Relaxed structures: HfZrTi4N6

A uniaxial stress strained HfZrTi4N6 along [001]. Positive strain is tensile. Indices refer to the conventional cell of the ordered crystal (C2/m). On the hexagonal axes of the simpler crystal in which Zr and Hf aren't told apart, [001] is of the type <10-10>. The atoms and the rest of the lattice relaxed, so that the only stress is the imposed one.

HfZrTi4N6 (C2/m), relaxed in r2SCAN:
{"group": "C2/m", "cell": {"a": 15.933, "b": 3.08, "c": 5.342, "beta": 109.58}, "sites": [["Hf", "2d", 0, 0.5, 0.5], ["N", "4i", 0.0889, 0, 0.4262], ["N", "4i", 0.0903, 0.5, 0.9194], ["N", "4i", 0.2498, 0, 0.2504], ["Ti", "4i", 0.171, 0.5, 0.3376], ["Ti", "4i", 0.1713, 0, 0.8381], ["Zr", "2a", 0, 0, 0]]}

HfZrTi4N6 (C2/m), relaxed in PBEsol:
{"group": "C2/m", "cell": {"a": 15.838, "b": 3.058, "c": 5.301, "beta": 109.54}, "sites": [["Hf", "2d", 0, 0.5, 0.5], ["N", "4i", 0.0897, 0, 0.4264], ["N", "4i", 0.0908, 0.5, 0.9207], ["N", "4i", 0.2498, 0, 0.2505], ["Ti", "4i", 0.1708, 0.5, 0.3374], ["Ti", "4i", 0.1712, 0, 0.838], ["Zr", "2a", 0, 0, 0]]}

HfZrTi4N6 (C2/m), +0.8% uniaxial strain along [001], relaxed in r2SCAN:
{"group": "C2/m", "cell": {"a": 15.909, "b": 3.077, "c": 5.384, "beta": 109.72}, "sites": [["Hf", "2d", 0, 0.5, 0.5], ["N", "4i", 0.0888, 0, 0.7518], ["N", "4i", 0.0901, 0.5, 0.2614], ["N", "4i", 0.2498, 0, 0.2492], ["Ti", "4i", 0.1712, 0.5, 0.0047], ["Ti", "4i", 0.1715, 0, 0.5049], ["Zr", "2a", 0, 0, 0]]}

HfZrTi4N6 (C2/m), +0.8% uniaxial strain along [001], relaxed in PBEsol:
{"group": "C2/m", "cell": {"a": 15.81, "b": 3.054, "c": 5.344, "beta": 109.67}, "sites": [["Hf", "2d", 0, 0.5, 0.5], ["N", "4i", 0.0896, 0, 0.7532], ["N", "4i", 0.0907, 0.5, 0.2613], ["N", "4i", 0.2499, 0, 0.2492], ["Ti", "4i", 0.1709, 0.5, 0.0045], ["Ti", "4i", 0.1713, 0, 0.5047], ["Zr", "2a", 0, 0, 0]]}

HfZrTi4N6 (C2/m), +1.6% uniaxial strain along [001], relaxed in r2SCAN:
{"group": "C2/m", "cell": {"a": 15.883, "b": 3.073, "c": 5.427, "beta": 109.87}, "sites": [["Hf", "2d", 0, 0.5, 0.5], ["N", "4i", 0.0886, 0, 0.7519], ["N", "4i", 0.0899, 0.5, 0.2618], ["N", "4i", 0.2498, 0, 0.2492], ["Ti", "4i", 0.1713, 0.5, 0.0049], ["Ti", "4i", 0.1716, 0, 0.5051], ["Zr", "2a", 0, 0, 0]]}

HfZrTi4N6 (C2/m), +1.6% uniaxial strain along [001], relaxed in PBEsol:
{"group": "C2/m", "cell": {"a": 15.781, "b": 3.05, "c": 5.386, "beta": 109.8}, "sites": [["Hf", "2d", 0, 0.5, 0.5], ["N", "4i", 0.0894, 0, 0.7533], ["N", "4i", 0.0905, 0.5, 0.2617], ["N", "4i", 0.2498, 0, 0.2492], ["Ti", "4i", 0.171, 0.5, 0.0047], ["Ti", "4i", 0.1714, 0, 0.505], ["Zr", "2a", 0, 0, 0]]}

HfZrTi4N6 (C2/m), +2.4% uniaxial strain along [001], relaxed in r2SCAN:
{"group": "C2/m", "cell": {"a": 15.86, "b": 3.069, "c": 5.469, "beta": 110.03}, "sites": [["Hf", "2d", 0, 0.5, 0.5], ["N", "4i", 0.0884, 0, 0.7521], ["N", "4i", 0.0897, 0.5, 0.2622], ["N", "4i", 0.2498, 0, 0.2492], ["Ti", "4i", 0.1714, 0.5, 0.0051], ["Ti", "4i", 0.1717, 0, 0.5053], ["Zr", "2a", 0, 0, 0]]}

HfZrTi4N6 (C2/m), +2.4% uniaxial strain along [001], relaxed in PBEsol:
{"group": "C2/m", "cell": {"a": 15.753, "b": 3.046, "c": 5.429, "beta": 109.94}, "sites": [["Hf", "2d", 0, 0.5, 0.5], ["N", "4i", 0.0893, 0, 0.7535], ["N", "4i", 0.0903, 0.5, 0.262], ["N", "4i", 0.2498, 0, 0.2492], ["Ti", "4i", 0.1711, 0.5, 0.0049], ["Ti", "4i", 0.1715, 0, 0.5052], ["Zr", "2a", 0, 0, 0]]}

HfZrTi4N6 (C2/m), +2.4% uniaxial strain along [001], other dimensions held, relaxed in r2SCAN:
{"group": "C2/m", "cell": {"a": 15.974, "b": 3.08, "c": 5.469, "beta": 110.01}, "sites": [["Hf", "2d", 0, 0.5, 0.5], ["N", "4i", 0.0883, 0, 0.4246], ["N", "4i", 0.0896, 0.5, 0.9171], ["N", "4i", 0.2498, 0, 0.2504], ["Ti", "4i", 0.1714, 0.5, 0.3377], ["Ti", "4i", 0.1716, 0, 0.8381], ["Zr", "2a", 0, 0, 0]]}

HfZrTi4N6 (C2/m), +2.4% uniaxial strain along [001], other dimensions held, relaxed in PBEsol:
{"group": "C2/m", "cell": {"a": 15.88, "b": 3.058, "c": 5.429, "beta": 109.98}, "sites": [["Hf", "2d", 0, 0.5, 0.5], ["N", "4i", 0.0891, 0, 0.4249], ["N", "4i", 0.0902, 0.5, 0.9185], ["N", "4i", 0.2498, 0, 0.2505], ["Ti", "4i", 0.1711, 0.5, 0.3373], ["Ti", "4i", 0.1714, 0, 0.8378], ["Zr", "2a", 0, 0, 0]]}
